Relaxed structures: In2AsSb

Films of In2AsSb were cut with (100) or (101) faces. Each has the bulk's composition, and bare surfaces. Indices refer to the conventional cell of the ordered crystal (P4/nmm). The in-plane lattice was held at the bulk's, and all atoms relaxed.

In2AsSb (P4/nmm), relaxed in r2SCAN+D3(BJ):
{"group": "P4/nmm", "origin": 2, "cell": {"a": 5.706, "c": 6.412}, "sites": [["As", "2c", 0.25, 0.25, 0.5561], ["In", "2a", 0.25, 0.75, 0], ["In", "2b", 0.25, 0.75, 0.5], ["Sb", "2c", 0.25, 0.25, 0.1432]]}

The (100) surface of In2AsSb (P4/nmm), 8.5 Å film, relaxed in r2SCAN:
12
Lattice="5.7402 0 0 0 6.5275 0 0 0 18.6747" pbc="T T F"
Sb 0 0.811 6.18
As 0 3.408 6.553
In 2.87 3.692 6.614
In 2.87 0.573 6.988
As 2.87 2.213 9.337
In 0 3.149 9.337
Sb 2.87 5.229 9.337
In 0 6.521 9.337
In 2.87 0.573 11.687
As 0 3.408 12.122
In 2.87 3.692 12.061
Sb 0 0.811 12.495

The (100) surface of In2AsSb (P4/nmm), 8.5 Å film, relaxed in r2SCAN+D3(BJ):
12
Lattice="5.7058 0 0 0 6.4118 0 0 0 18.6747" pbc="T T F"
Sb 0 0.769 6.182
As 0 3.367 6.56
In 2.853 3.652 6.607
In 2.853 0.552 6.968
As 2.853 2.153 9.337
In 0 3.106 9.337
Sb 2.853 5.134 9.337
In 0 6.402 9.337
In 2.853 0.552 11.707
As 0 3.367 12.115
In 2.853 3.652 12.067
Sb 0 0.769 12.493

The (101) surface of In2AsSb (P4/nmm), 8.5 Å film, relaxed in r2SCAN:
16
Lattice="8.692 0 0 0 5.7402 0 0 0 19.9618" pbc="T T F"
As 0.191 0 6.632
In 4.647 0 6.778
In 0.469 2.87 7.07
Sb 5.647 2.87 7.188
Sb 2.119 0 8.41
In 3.106 2.87 8.788
In 7.338 0 8.923
As 7.377 2.87 9.189
As 5.153 0 10.772
In 5.191 2.87 11.039
In 0.732 0 11.174
Sb 1.719 2.87 11.551
Sb 6.883 0 12.774
In 3.369 0 12.892
In 7.882 2.87 13.183
As 3.647 2.87 13.33

The (101) surface of In2AsSb (P4/nmm), 8.5 Å film, relaxed in PBEsol:
16
Lattice="8.5095 0 0 0 5.6723 0 0 0 19.9618" pbc="T T F"
As 0.181 0 6.653
In 4.65 0 6.895
In 0.439 2.836 7.023
Sb 5.732 2.836 7.333
Sb 2.099 0 8.464
In 3.065 2.836 8.778
In 7.16 0 8.939
As 7.441 2.836 9.41
As 4.826 0 10.552
In 5.106 2.836 11.022
In 0.692 0 11.184
Sb 1.658 2.836 11.498
Sb 6.534 0 12.629
In 3.318 0 12.938
In 7.617 2.836 13.066
As 3.576 2.836 13.309

The (101) surface of In2AsSb (P4/nmm), 8.5 Å film, relaxed in r2SCAN+D3(BJ):
16
Lattice="8.5833 0 0 0 5.7058 0 0 0 19.9618" pbc="T T F"
As 0.173 0 6.642
In 4.572 0 6.712
In 0.462 2.853 7.052
Sb 5.623 2.853 7.232
Sb 2.091 0 8.434
In 3.079 2.853 8.791
In 7.201 0 8.913
As 7.351 2.853 9.249
As 5.022 0 10.713
In 5.172 2.853 11.049
In 0.711 0 11.17
Sb 1.699 2.853 11.528
Sb 6.75 0 12.73
In 3.328 0 12.909
In 7.801 2.853 13.25
As 3.616 2.853 13.32
